Relaxed structures: Ga2O3

Shear strain was applied to Ga2O3 between [0001] and [11-20]. The strain is the decrease of the right angle between them, in hundredths of a radian. Only the atoms relaxed in the strained cells.

Ga2O3 (R-3c), relaxed in HSE06 (VASP):
{"group": "R-3c", "cell": {"a": 4.989, "c": 13.46}, "sites": [["Ga", "12c", 0, 0, 0.1444], ["O", "18e", 0, 0.3038, 0.25]]}

Ga2O3 (R-3c), +0.75% shear strain between [0001] and [11-20], relaxed in HSE06 (VASP):
{"group": "P-1", "cell": {"a": 4.989, "b": 4.989, "c": 5.316, "alpha": 89.82, "beta": 62.22, "gamma": 60.0}, "sites": [["Ga", "2i", 0.2883, 0.356, 0.0668], ["Ga", "2i", 0.2884, 0.8561, 0.5668], ["O", "2i", 0.196, 0.0538, 0.2502], ["O", "2i", 0.1961, 0.2501, 0.7501], ["O", "2i", 0.5, 0.5538, 0.7501]]}

Ga2O3 (R-3c), +0.75% shear strain between [0001] and [11-20], relaxed in PBEsol (VASP):
{"group": "P-1", "cell": {"a": 5.006, "b": 5.006, "c": 5.321, "alpha": 89.82, "beta": 62.15, "gamma": 60.0}, "sites": [["Ga", "2i", 0.2877, 0.3563, 0.0677], ["Ga", "2i", 0.2878, 0.8564, 0.5677], ["O", "2i", 0.197, 0.0527, 0.2501], ["O", "2i", 0.197, 0.2501, 0.75], ["O", "2i", 0.4999, 0.4472, 0.2499]]}

Ga2O3 (R-3c), +0.75% shear strain between [0001] and [11-20], relaxed in r2SCAN (VASP):
{"group": "P-1", "cell": {"a": 4.998, "b": 4.998, "c": 5.322, "alpha": 89.82, "beta": 62.2, "gamma": 60.0}, "sites": [["Ga", "2i", 0.2891, 0.3556, 0.0656], ["Ga", "2i", 0.2892, 0.8557, 0.5656], ["O", "2i", 0.1965, 0.0533, 0.2501], ["O", "2i", 0.1965, 0.2501, 0.7501], ["O", "2i", 0.4999, 0.4467, 0.2499]]}

Ga2O3 (R-3c), +1.5% shear strain between [0001] and [11-20], relaxed in HSE06 (VASP):
{"group": "P-1", "cell": {"a": 4.989, "b": 4.989, "c": 5.3, "alpha": 62.34, "beta": 89.64, "gamma": 60.0}, "sites": [["Ga", "2i", 0.1433, 0.712, 0.4332], ["Ga", "2i", 0.3565, 0.2877, 0.0668], ["O", "2i", 0.0538, 0.1957, 0.2505], ["O", "2i", 0.2503, 0.196, 0.7502], ["O", "2i", 0.4462, 0.5, 0.2497]]}

Ga2O3 (R-3c), +1.5% shear strain between [0001] and [11-20], relaxed in PBEsol (VASP):
{"group": "P-1", "cell": {"a": 5.006, "b": 5.006, "c": 5.305, "alpha": 89.64, "beta": 62.26, "gamma": 60.0}, "sites": [["Ga", "2i", 0.2872, 0.3567, 0.0677], ["Ga", "2i", 0.2874, 0.8569, 0.5677], ["O", "2i", 0.1968, 0.0527, 0.2502], ["O", "2i", 0.1969, 0.2503, 0.7501], ["O", "2i", 0.4998, 0.4473, 0.2499]]}

Ga2O3 (R-3c), +1.5% shear strain between [0001] and [11-20], relaxed in r2SCAN (VASP):
{"group": "P-1", "cell": {"a": 4.998, "b": 4.998, "c": 5.307, "alpha": 62.32, "beta": 89.64, "gamma": 60.0}, "sites": [["Ga", "2i", 0.1437, 0.7112, 0.4344], ["Ga", "2i", 0.3561, 0.2886, 0.0656], ["O", "2i", 0.0532, 0.1963, 0.2502], ["O", "2i", 0.2503, 0.1964, 0.7501], ["O", "2i", 0.4468, 0.4999, 0.2499]]}

Ga2O3 (R-3c), +2.25% shear strain between [0001] and [11-20], relaxed in HSE06 (VASP):
{"group": "P-1", "cell": {"a": 4.989, "b": 4.989, "c": 5.285, "alpha": 89.45, "beta": 62.45, "gamma": 60.0}, "sites": [["Ga", "2i", 0.2871, 0.3569, 0.0669], ["Ga", "2i", 0.2875, 0.8572, 0.5669], ["O", "2i", 0.1954, 0.0539, 0.2507], ["O", "2i", 0.1959, 0.2504, 0.7503], ["O", "2i", 0.4999, 0.5539, 0.7504]]}

Ga2O3 (R-3c), +2.25% shear strain between [0001] and [11-20], relaxed in PBEsol (VASP):
{"group": "P-1", "cell": {"a": 5.006, "b": 5.006, "c": 5.289, "alpha": 89.46, "beta": 62.38, "gamma": 60.0}, "sites": [["Ga", "2i", 0.2866, 0.3571, 0.0678], ["Ga", "2i", 0.287, 0.8574, 0.5678], ["O", "2i", 0.1965, 0.0526, 0.2503], ["O", "2i", 0.1968, 0.2505, 0.7501], ["O", "2i", 0.4998, 0.4473, 0.2498]]}

Ga2O3 (R-3c), +2.25% shear strain between [0001] and [11-20], relaxed in r2SCAN (VASP):
{"group": "P-1", "cell": {"a": 4.998, "b": 4.998, "c": 5.291, "alpha": 89.45, "beta": 62.43, "gamma": 60.0}, "sites": [["Ga", "2i", 0.288, 0.3565, 0.0657], ["Ga", "2i", 0.2884, 0.8568, 0.5656], ["O", "2i", 0.196, 0.0532, 0.2503], ["O", "2i", 0.1963, 0.2504, 0.7501], ["O", "2i", 0.4998, 0.4469, 0.2498]]}
